Relaxed structures: TiSnS3Se

Films of TiSnS3Se with (110) faces were cut to different thicknesses. Each has the bulk's composition, and bare surfaces. Indices refer to the conventional cell of the ordered crystal (Imm2). The in-plane lattice was held at the bulk's, and all atoms relaxed.

The (110) surface of TiSnS3Se (Imm2), 5.0 Å film, relaxed in r2SCAN:
12
Lattice="7.3232 0.0485 0 -0.1301 7.3223 0 0 0 15.7826" pbc="T T F"
S 3.462 5.085 5.941
S 0.044 5.453 6.421
S 0.061 2.085 6.637
Ti 1.823 3.836 6.848
Se 3.369 1.728 6.913
Sn 5.378 3.756 6.9
Se 2.356 0.69 8.87
Ti 0.211 2.184 8.935
Sn 0.247 5.954 8.883
S 1.919 3.988 9.145
S 5.874 3.971 9.362
S 6.326 0.564 9.841

The (110) surface of TiSnS3Se (Imm2), 5.0 Å film, relaxed in PBEsol:
12
Lattice="7.2754 -0.0075 0 -0.1849 7.2731 0 0 0 15.7826" pbc="T T F"
S 3.414 5.024 5.94
S 0.032 5.413 6.415
S 0.043 2.056 6.635
Se 3.29 1.7 6.899
Sn 5.316 3.672 6.901
Ti 1.773 3.809 6.859
Se 2.325 0.711 8.883
Ti 0.18 2.177 8.923
Sn 0.217 5.91 8.882
S 1.89 3.948 9.147
S 5.808 3.87 9.368
S 6.281 0.499 9.842

The (110) surface of TiSnS3Se (Imm2), 10.1 Å film, relaxed in r2SCAN:
24
Lattice="7.3232 0.0485 0 -0.1301 7.3223 0 0 0 20.8306" pbc="T T F"
S 3.416 3.815 5.108
S 0.037 4.812 5.34
Ti 1.371 3.293 6.226
S 6.944 1.626 6.515
Sn 4.737 2.69 6.743
Se 2.796 0.91 6.851
Sn 7.011 5.787 7.735
S 1.512 4.007 8.387
S 5.335 3.883 8.742
Se 1.947 0.6 9.025
Ti 7.241 2.254 9.108
S 5.623 0.567 9.518
S 0.25 2.516 11.313
Ti 5.926 0.906 11.723
Se 0.127 6.191 11.805
S 4.25 2.772 12.089
S 4.034 6.591 12.444
Sn 2.388 1.05 13.096
Se 7.161 5.383 13.979
Sn 5.429 3.398 14.087
S 6.546 1.219 14.315
Ti 4.744 6.749 14.604
S 3.323 0.724 15.491
S 4.272 4.692 15.723

The (110) surface of TiSnS3Se (Imm2), 10.1 Å film, relaxed in PBEsol:
24
Lattice="7.2754 -0.0075 0 -0.1849 7.2731 0 0 0 20.8306" pbc="T T F"
S 3.284 3.686 5.095
S 6.932 4.59 5.657
Ti 1.407 3.254 6.408
Sn 5.041 2.995 6.647
S 7.032 1.489 6.695
Se 2.894 1.156 7.039
Sn 7.008 5.8 8.064
S 1.591 4.007 8.526
S 5.352 3.864 8.902
Se 1.98 0.669 9.176
Ti -0.05 2.251 9.18
S 5.576 0.547 9.432
S 0.202 2.503 11.399
Ti 5.822 0.805 11.651
Se -0.008 6.095 11.655
S 4.156 2.638 11.929
S 3.921 6.395 12.305
Sn 2.261 0.935 12.766
Se 6.804 5.162 13.792
S 6.571 1.017 14.136
Sn 5.017 2.97 14.184
Ti 4.67 6.597 14.422
S 3.469 1.041 15.174
S 4.284 4.71 15.735

The (110) surface of TiSnS3Se (Imm2), 15.1 Å film, relaxed in r2SCAN:
36
Lattice="7.3232 0.0485 0 -0.1301 7.3223 0 0 0 25.8785" pbc="T T F"
Se 4.046 2.466 6.093
S 0.224 5.621 6.435
S 3.465 5.907 6.435
S 0.586 2.222 6.66
Ti 2.154 3.962 6.833
Sn 5.378 4.468 6.819
Ti 0.316 2.178 8.949
Se 2.389 0.53 9.018
S 2.142 3.96 9.106
Sn 0.418 5.932 9.066
S 6.04 0.515 9.182
S 5.98 4.098 9.191
S 0.455 2.249 11.491
S 4.258 2.312 11.645
Sn 2.408 0.523 11.682
Ti 6.077 0.669 11.744
Se 0.401 5.974 11.721
S 4.26 6.125 11.779
S 6.114 0.57 14.099
Ti 4.16 6.16 14.135
S 2.603 0.616 14.234
Sn 4.346 2.509 14.196
Se 6.171 4.431 14.158
S 2.573 4.42 14.388
S 0.73 6.174 16.687
S 4.313 6.201 16.696
S 0.904 2.692 16.773
Sn 6.213 4.416 16.813
Se 4.339 2.528 16.861
Ti 2.641 4.561 16.929
Ti 0.903 2.68 19.045
Sn 0.345 6.766 19.06
S 2.603 4.289 19.219
S 6.313 1.369 19.443
S 6.52 4.617 19.444
Se 2.444 0.824 19.786

The (110) surface of TiSnS3Se (Imm2), 15.1 Å film, relaxed in PBEsol:
36
Lattice="7.2754 -0.0075 0 -0.1849 7.2731 0 0 0 25.8785" pbc="T T F"
Se 3.92 2.357 6.198
S 0.193 5.528 6.513
S 3.35 5.816 6.557
S 0.496 2.169 6.751
Ti 2.063 3.867 6.949
Sn 5.265 4.351 6.925
Se 2.359 0.539 9.043
Ti 0.238 2.139 9.049
Sn 0.387 5.852 9.115
S 5.954 0.417 9.236
S 2.089 3.87 9.21
S 5.882 3.975 9.293
S 0.42 2.221 11.524
S 4.218 2.259 11.624
Sn 2.375 0.465 11.708
Ti 5.985 0.608 11.738
Se 0.288 5.899 11.768
S 4.175 6.015 11.79
S 6.105 0.531 14.089
Se 6.127 4.42 14.111
Ti 4.095 6.134 14.14
Sn 4.335 2.473 14.171
S 2.586 0.588 14.254
S 2.532 4.385 14.355
S 0.726 6.155 16.585
S 4.285 6.17 16.642
S 0.924 2.677 16.668
Se 4.261 2.488 16.836
Sn 6.177 4.321 16.763
Ti 2.61 4.569 16.83
Ti 0.927 2.702 18.929
Sn 0.335 6.762 18.954
S 2.586 4.31 19.128
S 6.285 1.361 19.321
S 6.496 4.524 19.365
Se 2.482 0.883 19.68
